Relaxed structures: SrAg6Sn2

In SrAg6Sn2, one Ag atom in 24 (14-fold site) was replaced by Cu, Pd or Pb. All runs used one cell of 36 atoms, in which the atoms and the lattice relaxed.

SrAg6Sn2 (P4/mmm), relaxed in r2SCAN:
{"group": "P4/mmm", "cell": {"a": 4.697, "c": 9.021}, "sites": [["Ag", "1b", 0, 0, 0.5], ["Ag", "1d", 0.5, 0.5, 0.5], ["Ag", "4i", 0, 0.5, 0.322], ["Sn", "2h", 0.5, 0.5, 0.1571], ["Sr", "1a", 0, 0, 0]]}

SrAg6Sn2 (P4/mmm), relaxed in PBEsol:
{"group": "P4/mmm", "cell": {"a": 4.64, "c": 8.918}, "sites": [["Ag", "1b", 0, 0, 0.5], ["Ag", "1d", 0.5, 0.5, 0.5], ["Ag", "4i", 0, 0.5, 0.3217], ["Sn", "2h", 0.5, 0.5, 0.1578], ["Sr", "1a", 0, 0, 0]]}

Cu substituting for Ag (14-fold site) in SrAg6Sn2 (P4/mmm), 1 in 24, relaxed in r2SCAN:
{"group": "I4/mmm", "cell": {"a": 9.399, "c": 17.887}, "sites": [["Ag", "2b", 0, 0, 0.5], ["Ag", "4c", 0, 0.5, 0], ["Ag", "8h", 0.2472, 0.2472, 0.5], ["Ag", "16n", 0, 0.245, 0.0852], ["Ag", "16n", 0, 0.2495, 0.4101], ["Cu", "2a", 0, 0, 0], ["Sn", "4e", 0, 0, 0.1694], ["Sn", "4e", 0, 0, 0.3274], ["Sn", "8g", 0, 0.5, 0.1704], ["Sr", "8f", 0.25, 0.25, 0.25]]}

Cu substituting for Ag (14-fold site) in SrAg6Sn2 (P4/mmm), 1 in 24, relaxed in PBEsol:
{"group": "I4/mmm", "cell": {"a": 9.288, "c": 17.69}, "sites": [["Ag", "2b", 0, 0, 0.5], ["Ag", "4c", 0, 0.5, 0], ["Ag", "8h", 0.2473, 0.2473, 0.5], ["Ag", "16n", 0, 0.2453, 0.0855], ["Ag", "16n", 0, 0.2495, 0.4101], ["Cu", "2a", 0, 0, 0], ["Sn", "4e", 0, 0, 0.1693], ["Sn", "4e", 0, 0, 0.3279], ["Sn", "8g", 0, 0.5, 0.17], ["Sr", "8f", 0.25, 0.25, 0.25]]}

Pd substituting for Ag (14-fold site) in SrAg6Sn2 (P4/mmm), 1 in 24, relaxed in r2SCAN:
{"group": "I4/mmm", "cell": {"a": 9.423, "c": 17.865}, "sites": [["Ag", "2a", 0, 0, 0], ["Ag", "4c", 0, 0.5, 0], ["Ag", "8h", 0.2496, 0.2496, 0], ["Ag", "16n", 0, 0.2485, 0.0894], ["Ag", "16n", 0, 0.2502, 0.4124], ["Pd", "2b", 0, 0, 0.5], ["Sn", "4e", 0, 0, 0.1739], ["Sn", "4e", 0, 0, 0.3331], ["Sn", "8g", 0, 0.5, 0.1706], ["Sr", "8f", 0.25, 0.25, 0.25]]}

Pd substituting for Ag (14-fold site) in SrAg6Sn2 (P4/mmm), 1 in 24, relaxed in PBEsol:
{"group": "I4/mmm", "cell": {"a": 9.325, "c": 17.629}, "sites": [["Ag", "2b", 0, 0, 0.5], ["Ag", "4c", 0, 0.5, 0], ["Ag", "8h", 0.2499, 0.2499, 0.5], ["Ag", "16n", 0, 0.2486, 0.4105], ["Ag", "16n", 0, 0.2504, 0.0879], ["Pd", "2a", 0, 0, 0], ["Sn", "4e", 0, 0, 0.1666], ["Sn", "4e", 0, 0, 0.3268], ["Sn", "8g", 0, 0.5, 0.1701], ["Sr", "8f", 0.25, 0.25, 0.25]]}

Pb substituting for Ag (14-fold site) in SrAg6Sn2 (P4/mmm), 1 in 24, relaxed in r2SCAN:
{"group": "I4/mmm", "cell": {"a": 9.374, "c": 18.385}, "sites": [["Ag", "2a", 0, 0, 0], ["Ag", "4c", 0, 0.5, 0], ["Ag", "8h", 0.2497, 0.2497, 0], ["Ag", "16n", 0, 0.2518, 0.0887], ["Ag", "16n", 0, 0.2535, 0.4055], ["Pb", "2b", 0, 0, 0.5], ["Sn", "4e", 0, 0, 0.1687], ["Sn", "4e", 0, 0, 0.3225], ["Sn", "8g", 0, 0.5, 0.1732], ["Sr", "8f", 0.25, 0.25, 0.25]]}

Pb substituting for Ag (14-fold site) in SrAg6Sn2 (P4/mmm), 1 in 24, relaxed in PBEsol:
{"group": "I4/mmm", "cell": {"a": 9.229, "c": 18.274}, "sites": [["Ag", "2a", 0, 0, 0], ["Ag", "4c", 0, 0.5, 0], ["Ag", "8h", 0.2498, 0.2498, 0.5], ["Ag", "16n", 0, 0.2522, 0.0888], ["Ag", "16n", 0, 0.2534, 0.4056], ["Pb", "2b", 0, 0, 0.5], ["Sn", "4e", 0, 0, 0.1683], ["Sn", "4e", 0, 0, 0.3224], ["Sn", "8g", 0, 0.5, 0.1735], ["Sr", "8f", 0.25, 0.25, 0.25]]}
